Sr6Hg4Sn3Ge (C2)

This crystal was modelled from Sr3Zn2Sn2 (Immm) by replacing Zn by Hg, then replacing 25% of the Sn by Ge in an ordered pattern.

We optimised the atoms and lattice with plane-wave PBEsol in GPAW, keeping the symmetry. We then ran r2SCAN (VASP) on the result. For comparison we relaxed it with the machine-learned potential PET-MAD-S 1.6.

Computing times, on virtual CPUs of a shared Intel Xeon server
Method | k-points | One run
PBEsol (GPAW) | 5×5×5 | 6.6 min on 8 CPUs
r2SCAN (VASP) | 5×5×5 | not given
PET-MAD-S 1.6 | n/a | under 1 s on 1 CPU
One run is the wall time to compute the 14-atom cell from scratch, at fixed geometry with those k-points, plus any analysis of its bands, orbitals and charges, which differs between methods.

The density of states is a broadened average over interpolated bands, and can be 20% or more from the value at the Fermi level itself.

The crystal is monoclinic, C2 (No. 5), with a = 6.505 Å, b = 20.553 Å, c = 6.505 Å, β = 93.6°. Its sites are Hg 4c (0.239, 0.8181, 0.261), 4c (0.247, 0.1841, 0.746); Sr 4c (0.249, 0.2517, 0.248), 2b (0, 0.0592, 1/2), 2a (0, 0.5629, 0), 2b (0, 0.4353, 1/2), 2a (0, 0.9354, 0); Ge 2b (0, 0.8939, 1/2); Sn 2a (0, 0.3929, 0), 2b (0, 0.6057, 1/2), 2a (0, 0.1068, 0).

At 0 K, PET-MAD-S 1.6 finds no imaginary vibration in a supercell of 56 atoms. Its PBEsol energy of mixing from Sr3Hg2Sn2 and Sr3Hg2Ge2 in the Immm structure is +6 meV/atom.

Formation energy (eV/atom): PBEsol gives −0.580, PET-MAD-S 1.6 gives −0.625
Volume per atom (Å³): PBEsol gives 30.99, PET-MAD-S 1.6 gives 31.93
Bulk modulus (GPa): PET-MAD-S 1.6 gives 35
Density of states within 0.4 eV of E_F (states/eV per atom): PBEsol gives 0.56, r2SCAN gives 0.49

It has no band gap in PBEsol.